Relaxed structures: NbMo3SSe7

In NbMo3SSe7, one S atom in 4 was replaced by Cl or Sb. All runs used one cell of 48 atoms, in which the atoms and the lattice relaxed.

Cl substituting for S in NbMo3SSe7 (P3m1), 1 in 4, relaxed in r2SCAN+rVV10:
{"group": "P3m1", "cell": {"a": 6.668, "c": 25.822}, "sites": [["Cl", "1a", 0, 0, 0.9401], ["Mo", "1a", 0, 0, 0.6264], ["Mo", "1c", "2/3", "1/3", 0.3743], ["Mo", "1c", "2/3", "1/3", 0.8785], ["Mo", "3d", 0.0001, 0.5, 0.6264], ["Mo", "3d", 0.1667, 0.3333, 0.3743], ["Mo", "3d", 0.1708, 0.3416, 0.8793], ["Nb", "1a", 0, 0, 0.1223], ["Nb", "3d", 0.5013, 0.0026, 0.1223], ["S", "3d", 0.5003, 0.0006, 0.9366], ["Se", "1a", 0, 0, 0.3104], ["Se", "1a", 0, 0, 0.4381], ["Se", "1a", 0, 0, 0.8168], ["Se", "1c", "2/3", "1/3", 0.0555], ["Se", "1c", "2/3", "1/3", 0.1887], ["Se", "1c", "2/3", "1/3", 0.5625], ["Se", "1c", "2/3", "1/3", 0.6901], ["Se", "3d", 0, 0.5, 0.3104], ["Se", "3d", 0.0023, 0.5011, 0.8145], ["Se", "3d", 0.1666, 0.3331, 0.6901], ["Se", "3d", 0.1667, 0.3334, 0.5625], ["Se", "3d", 0.1668, 0.3337, 0.1881], ["Se", "3d", 0.167, 0.3339, 0.0562], ["Se", "3d", 0.5, 0, 0.438]]}

Cl substituting for S in NbMo3SSe7 (P3m1), 1 in 4, relaxed in rVV10:
{"group": "P3m1", "cell": {"a": 6.762, "c": 25.911}, "sites": [["Cl", "1a", 0, 0, 0.9408], ["Mo", "1a", 0, 0, 0.6265], ["Mo", "1c", "2/3", "1/3", 0.3745], ["Mo", "1c", "2/3", "1/3", 0.8783], ["Mo", "3d", 0.0001, 0.5, 0.6266], ["Mo", "3d", 0.1667, 0.3333, 0.3745], ["Mo", "3d", 0.1711, 0.3422, 0.8791], ["Nb", "1a", 0, 0, 0.1223], ["Nb", "3d", 0.5006, 0.0012, 0.1223], ["S", "3d", 0.5003, 0.0006, 0.9369], ["Se", "1a", 0, 0, 0.3097], ["Se", "1a", 0, 0, 0.4392], ["Se", "1a", 0, 0, 0.8157], ["Se", "1c", "2/3", "1/3", 0.0548], ["Se", "1c", "2/3", "1/3", 0.1894], ["Se", "1c", "2/3", "1/3", 0.5617], ["Se", "1c", "2/3", "1/3", 0.6912], ["Se", "3d", 0, 0.5, 0.3097], ["Se", "3d", 0.0021, 0.5011, 0.8132], ["Se", "3d", 0.1666, 0.3331, 0.6912], ["Se", "3d", 0.1667, 0.3334, 0.5617], ["Se", "3d", 0.1667, 0.3335, 0.1891], ["Se", "3d", 0.1669, 0.3338, 0.0552], ["Se", "3d", 0.5, 0, 0.4392]]}

Sb substituting for S in NbMo3SSe7 (P3m1), 1 in 4, relaxed in r2SCAN+rVV10:
{"group": "P3m1", "cell": {"a": 6.683, "c": 25.84}, "sites": [["Mo", "1a", 0, 0, 0.626], ["Mo", "1c", "2/3", "1/3", 0.3743], ["Mo", "1c", "2/3", "1/3", 0.8775], ["Mo", "3d", 0, 0.5, 0.626], ["Mo", "3d", 0.1667, 0.3333, 0.3743], ["Mo", "3d", 0.1709, 0.3419, 0.8771], ["Nb", "1a", 0, 0, 0.124], ["Nb", "3d", 0.5024, 0.0048, 0.123], ["S", "3d", 0.0002, 0.5001, 0.9343], ["Sb", "1a", 0, 0, 0.9506], ["Se", "1a", 0, 0, 0.3107], ["Se", "1a", 0, 0, 0.438], ["Se", "1a", 0, 0, 0.8162], ["Se", "1c", "2/3", "1/3", 0.0561], ["Se", "1c", "2/3", "1/3", 0.1899], ["Se", "1c", "2/3", "1/3", 0.5624], ["Se", "1c", "2/3", "1/3", 0.6896], ["Se", "3d", 0.0001, 0.5, 0.3107], ["Se", "3d", 0.1658, 0.3316, 0.0578], ["Se", "3d", 0.1666, 0.3332, 0.6897], ["Se", "3d", 0.1667, 0.3333, 0.5624], ["Se", "3d", 0.1674, 0.3349, 0.1891], ["Se", "3d", 0.5, 0, 0.438], ["Se", "3d", 0.5015, 0.0031, 0.8125]]}

Sb substituting for S in NbMo3SSe7 (P3m1), 1 in 4, relaxed in rVV10:
{"group": "P3m1", "cell": {"a": 6.777, "c": 25.997}, "sites": [["Mo", "1a", 0, 0, 0.6258], ["Mo", "1c", "2/3", "1/3", 0.3747], ["Mo", "1c", "2/3", "1/3", 0.8767], ["Mo", "3d", 0.0001, 0.5, 0.6258], ["Mo", "3d", 0.1667, 0.3333, 0.3748], ["Mo", "3d", 0.1709, 0.3418, 0.8762], ["Nb", "1a", 0, 0, 0.1247], ["Nb", "3d", 0.5013, 0.0027, 0.1237], ["S", "3d", 0.0001, 0.5001, 0.9338], ["Sb", "1a", 0, 0, 0.9509], ["Se", "1a", 0, 0, 0.3104], ["Se", "1a", 0, 0, 0.4392], ["Se", "1a", 0, 0, 0.8145], ["Se", "1c", "2/3", "1/3", 0.0564], ["Se", "1c", "2/3", "1/3", 0.191], ["Se", "1c", "2/3", "1/3", 0.5614], ["Se", "1c", "2/3", "1/3", 0.6902], ["Se", "3d", 0.0001, 0.5, 0.3104], ["Se", "3d", 0.1661, 0.3321, 0.0576], ["Se", "3d", 0.1666, 0.3331, 0.6903], ["Se", "3d", 0.1667, 0.3333, 0.5614], ["Se", "3d", 0.1672, 0.3345, 0.1907], ["Se", "3d", 0.5, 0, 0.4392], ["Se", "3d", 0.5015, 0.003, 0.8107]]}
